Relaxed structures: BeGeAs2

In BeGeAs2, every As atom was replaced by P, Sb or Bi. Each began in the structure of BeGeAs2, and the atoms and the lattice relaxed within its symmetry.

BeGeP2 (P3m1), relaxed in PBEsol (VASP):
{"group": "P3m1", "cell": {"a": 3.641, "c": 6.014}, "sites": [["Be", "1a", 0, 0, 0.5219], ["Ge", "1c", "2/3", "1/3", 0.9757], ["P", "1a", 0, 0, 0.1529], ["P", "1c", "2/3", "1/3", 0.5975]]}

BeGeSb2 (P3m1), relaxed in PBEsol (VASP):
{"group": "P3m1", "cell": {"a": 4.118, "c": 6.809}, "sites": [["Be", "1a", 0, 0, 0.5224], ["Ge", "1c", "2/3", "1/3", 0.9775], ["Sb", "1a", 0, 0, 0.1564], ["Sb", "1c", "2/3", "1/3", 0.5916]]}

BeGeP2 (P3m1), held on the lattice of BeGeAs2, relaxed in PBEsol (VASP):
{"group": "P3m1", "cell": {"a": 3.803, "c": 6.28}, "sites": [["Be", "1a", 0, 0, 0.5254], ["Ge", "1c", "2/3", "1/3", 0.9745], ["P", "1a", 0, 0, 0.1458], ["P", "1c", "2/3", "1/3", 0.6023]]}
